Relaxed structures: Rh2PtSn

One point defect at a time was put into Rh2PtSn: Pt-on-Rh antisite; Sn vacancy. The perfect cell has 32 atoms. Its lattice was held, and the atoms relaxed.

Rh2PtSn (P4/mmm), relaxed in PBEsol:
{"group": "P4/mmm", "cell": {"a": 3.987, "c": 3.835}, "sites": [["Pt", "1a", 0, 0, 0], ["Rh", "2e", 0, 0.5, 0.5], ["Sn", "1c", 0.5, 0.5, 0]]}

Rh2PtSn (P4/mmm), relaxed in r2SCAN+SOC:
{"group": "P4/mmm", "cell": {"a": 4.005, "c": 3.854}, "sites": [["Pt", "1a", 0, 0, 0], ["Rh", "2e", 0, 0.5, 0.5], ["Sn", "1c", 0.5, 0.5, 0]]}

A neutral Pt-on-Rh antisite in Rh2PtSn (P4/mmm), 32-atom cell, relaxed in r2SCAN:
{"group": "Immm", "cell": {"a": 8.006, "b": 8.006, "c": 15.441}, "sites": [["Pt", "2a", 0, 0, 0], ["Pt", "8m", 0.2496, 0.5, 0.3748], ["Pt", "8m", 0.2499, 0, 0.3747], ["Rh", "2b", 0, 0.5, 0.5], ["Rh", "2c", 0, 0, 0.5], ["Rh", "2d", 0, 0.5, 0], ["Rh", "4i", 0, 0, 0.25], ["Rh", "4j", 0, 0.5, 0.2516], ["Rh", "8k", 0.25, 0.25, 0.25], ["Rh", "8n", 0.2497, 0.2497, 0.5], ["Sn", "8l", 0, 0.2495, 0.3753], ["Sn", "8l", 0, 0.253, 0.1264]]}

A neutral Pt-on-Rh antisite in Rh2PtSn (P4/mmm), 32-atom cell, relaxed in PBEsol:
{"group": "Immm", "cell": {"a": 7.973, "b": 7.973, "c": 15.338}, "sites": [["Pt", "2a", 0, 0, 0], ["Pt", "8m", 0.2498, 0.5, 0.3748], ["Pt", "8m", 0.2499, 0, 0.3747], ["Rh", "2b", 0, 0.5, 0.5], ["Rh", "2c", 0, 0, 0.5], ["Rh", "2d", 0, 0.5, 0], ["Rh", "4i", 0, 0, 0.25], ["Rh", "4j", 0, 0.5, 0.2516], ["Rh", "8k", 0.25, 0.25, 0.25], ["Rh", "8n", 0.25, 0.2498, 0.5], ["Sn", "8l", 0, 0.2496, 0.3753], ["Sn", "8l", 0, 0.2531, 0.1265]]}

A neutral Sn vacancy in Rh2PtSn (P4/mmm), 32-atom cell, relaxed in r2SCAN:
{"group": "I4/mmm", "cell": {"a": 8.006, "c": 15.441}, "sites": [["Pt", "8f", 0.25, 0.25, 0.25], ["Pt", "8h", 0.2442, 0.2442, 0.5], ["Rh", "16n", 0, 0.2474, 0.3767], ["Rh", "16n", 0, 0.2509, 0.1237], ["Sn", "2a", 0, 0, 0], ["Sn", "4c", 0, 0.5, 0], ["Sn", "4d", 0, 0.5, 0.25], ["Sn", "4e", 0, 0, 0.2513]]}

A neutral Sn vacancy in Rh2PtSn (P4/mmm), 32-atom cell, relaxed in PBEsol:
{"group": "I4/mmm", "cell": {"a": 7.973, "c": 15.338}, "sites": [["Pt", "8f", 0.25, 0.25, 0.25], ["Pt", "8h", 0.2437, 0.2437, 0], ["Rh", "16n", 0, 0.2465, 0.1232], ["Rh", "16n", 0, 0.251, 0.3764], ["Sn", "2b", 0, 0, 0.5], ["Sn", "4c", 0, 0.5, 0], ["Sn", "4d", 0, 0.5, 0.25], ["Sn", "4e", 0, 0, 0.2492]]}

A neutral Sn vacancy in Rh2PtSn (P4/mmm), 32-atom cell, relaxed in r2SCAN+SOC:
{"group": "I4/mmm", "cell": {"a": 8.01, "c": 15.418}, "sites": [["Pt", "8f", 0.25, 0.25, 0.25], ["Pt", "8h", 0.2441, 0.2441, 0], ["Rh", "16n", 0, 0.2476, 0.1233], ["Rh", "16n", 0, 0.2508, 0.3763], ["Sn", "2b", 0, 0, 0.5], ["Sn", "4c", 0, 0.5, 0], ["Sn", "4d", 0, 0.5, 0.25], ["Sn", "4e", 0, 0, 0.2486]]}
